Relaxed structures: NbCuAl2

In NbCuAl2, one Cu atom in 8 was replaced by Co, Zn or Pd. All runs used one cell of 32 atoms, in which the atoms and the lattice relaxed.

NbCuAl2 (P4/mmm), relaxed in vdW-DF3-opt1 (Quantum ESPRESSO):
{"group": "P4/mmm", "cell": {"a": 3.951, "c": 3.75}, "sites": [["Al", "2e", 0, 0.5, 0.5], ["Cu", "1c", 0.5, 0.5, 0], ["Nb", "1a", 0, 0, 0]]}

Co substituting for Cu in NbCuAl2 (P4/mmm), 1 in 8, spin-polarized, relaxed in r2SCAN (our DFT code):
{"group": "I4/mmm", "cell": {"a": 7.904, "c": 15.104}, "sites": [["Al", "16n", 0, 0.2473, 0.1251], ["Al", "16n", 0, 0.2512, 0.375], ["Co", "2a", 0, 0, 0], ["Cu", "2b", 0, 0, 0.5], ["Cu", "4c", 0, 0.5, 0], ["Cu", "4d", 0, 0.5, 0.25], ["Cu", "4e", 0, 0, 0.2503], ["Nb", "8f", 0.25, 0.25, 0.25], ["Nb", "8h", 0.2486, 0.2486, 0]]}

Co substituting for Cu in NbCuAl2 (P4/mmm), 1 in 8, spin-polarized, relaxed in PBEsol (our DFT code):
{"group": "I4/mmm", "cell": {"a": 7.881, "c": 14.99}, "sites": [["Al", "16n", 0, 0.2451, 0.1238], ["Al", "16n", 0, 0.2519, 0.3748], ["Co", "2a", 0, 0, 0], ["Cu", "2b", 0, 0, 0.5], ["Cu", "4c", 0, 0.5, 0], ["Cu", "4d", 0, 0.5, 0.25], ["Cu", "4e", 0, 0, 0.2499], ["Nb", "8f", 0.25, 0.25, 0.25], ["Nb", "8h", 0.2497, 0.2497, 0.5]]}

Zn substituting for Cu in NbCuAl2 (P4/mmm), 1 in 8, relaxed in r2SCAN (our DFT code):
{"group": "I4/mmm", "cell": {"a": 7.922, "c": 15.118}, "sites": [["Al", "16n", 0, 0.2487, 0.1246], ["Al", "16n", 0, 0.2548, 0.3729], ["Cu", "2a", 0, 0, 0], ["Cu", "4c", 0, 0.5, 0], ["Cu", "4d", 0, 0.5, 0.25], ["Cu", "4e", 0, 0, 0.2497], ["Nb", "8f", 0.25, 0.25, 0.25], ["Nb", "8h", 0.2476, 0.2476, 0.5], ["Zn", "2b", 0, 0, 0.5]]}

Zn substituting for Cu in NbCuAl2 (P4/mmm), 1 in 8, relaxed in PBEsol (our DFT code):
{"group": "I4/mmm", "cell": {"a": 7.893, "c": 15.053}, "sites": [["Al", "16n", 0, 0.2487, 0.1245], ["Al", "16n", 0, 0.2546, 0.3729], ["Cu", "2a", 0, 0, 0], ["Cu", "4c", 0, 0.5, 0], ["Cu", "4d", 0, 0.5, 0.25], ["Cu", "4e", 0, 0, 0.2498], ["Nb", "8f", 0.25, 0.25, 0.25], ["Nb", "8h", 0.2475, 0.2475, 0.5], ["Zn", "2b", 0, 0, 0.5]]}

Pd substituting for Cu in NbCuAl2 (P4/mmm), 1 in 8, relaxed in r2SCAN (our DFT code):
{"group": "I4/mmm", "cell": {"a": 7.967, "c": 14.998}, "sites": [["Al", "16n", 0, 0.2495, 0.3769], ["Al", "16n", 0, 0.2506, 0.1262], ["Cu", "2a", 0, 0, 0], ["Cu", "4c", 0, 0.5, 0], ["Cu", "4d", 0, 0.5, 0.25], ["Cu", "4e", 0, 0, 0.2523], ["Nb", "8f", 0.25, 0.25, 0.25], ["Nb", "8h", 0.2431, 0.2431, 0], ["Pd", "2b", 0, 0, 0.5]]}

Pd substituting for Cu in NbCuAl2 (P4/mmm), 1 in 8, relaxed in PBEsol (our DFT code):
{"group": "I4/mmm", "cell": {"a": 7.938, "c": 14.93}, "sites": [["Al", "16n", 0, 0.2495, 0.377], ["Al", "16n", 0, 0.2506, 0.1263], ["Cu", "2a", 0, 0, 0], ["Cu", "4c", 0, 0.5, 0], ["Cu", "4d", 0, 0.5, 0.25], ["Cu", "4e", 0, 0, 0.2523], ["Nb", "8f", 0.25, 0.25, 0.25], ["Nb", "8h", 0.243, 0.243, 0], ["Pd", "2b", 0, 0, 0.5]]}

Pd substituting for Cu in NbCuAl2 (P4/mmm), 1 in 8, relaxed in vdW-DF3-opt1 (Quantum ESPRESSO):
{"group": "I4/mmm", "cell": {"a": 7.948, "c": 14.943}, "sites": [["Al", "16n", 0, 0.2496, 0.123], ["Al", "16n", 0, 0.2506, 0.3737], ["Cu", "2b", 0, 0, 0.5], ["Cu", "4c", 0, 0.5, 0], ["Cu", "4d", 0, 0.5, 0.25], ["Cu", "4e", 0, 0, 0.2477], ["Nb", "8f", 0.25, 0.25, 0.25], ["Nb", "8h", 0.2428, 0.2428, 0.5], ["Pd", "2a", 0, 0, 0]]}
